Relaxed structures: WCr2P3

One point defect at a time was put into WCr2P3: P vacancy (next to 6 Cr); P-on-Cr antisite; W-on-Cr antisite. The perfect cell has 24 atoms. Its lattice was held, and the atoms relaxed.

A neutral P vacancy (next to 6 Cr) in WCr2P3 (P-6m2), 24-atom cell, relaxed in PBEsol:
{"group": "P-6m2", "cell": {"a": 6.228, "c": 9.09}, "sites": [["Cr", "2h", "1/3", "2/3", 0.339], ["Cr", "6n", 0.3395, 0.1697, 0.3376], ["P", "2g", 0, 0, 0.1922], ["P", "3k", 0.5006, 0.0012, 0.5], ["P", "6n", 0.5016, 0.0031, 0.1804], ["W", "1c", "1/3", "2/3", 0], ["W", "3j", 0.3256, 0.1628, 0]]}

A neutral P-on-Cr antisite in WCr2P3 (P-6m2), 24-atom cell, relaxed in PBEsol:
{"group": "P3m1", "cell": {"a": 6.228, "c": 9.09}, "sites": [["Cr", "1a", 0, 0, 0.3349], ["Cr", "3d", 0.0022, 0.5011, 0.666], ["Cr", "3d", 0.5029, 0.0057, 0.3404], ["P", "1a", 0, 0, 0.6099], ["P", "1c", "2/3", "1/3", 0.181], ["P", "1c", "2/3", "1/3", 0.5109], ["P", "1c", "2/3", "1/3", 0.8215], ["P", "3d", 0.1643, 0.3285, 0.8234], ["P", "3d", 0.1673, 0.3346, 0.1828], ["P", "3d", 0.1763, 0.3525, 0.4976], ["W", "1a", 0, 0, 0.0005], ["W", "3d", 0.0017, 0.5008, 0.0036]]}

A neutral W-on-Cr antisite in WCr2P3 (P-6m2), 24-atom cell, relaxed in PBEsol:
{"group": "P3m1", "cell": {"a": 6.228, "c": 9.09}, "sites": [["Cr", "1a", 0, 0, 0.338], ["Cr", "3d", 0.0004, 0.5002, 0.66], ["Cr", "3d", 0.5011, 0.0022, 0.3378], ["P", "1c", "2/3", "1/3", 0.1821], ["P", "1c", "2/3", "1/3", 0.4986], ["P", "1c", "2/3", "1/3", 0.82], ["P", "3d", 0.166, 0.3321, 0.1819], ["P", "3d", 0.1713, 0.3426, 0.8234], ["P", "3d", 0.1715, 0.343, 0.4945], ["W", "1a", 0, 0, 0.0016], ["W", "1a", 0, 0, 0.6597], ["W", "3d", 0.5011, 0.0021, 0.0024]]}
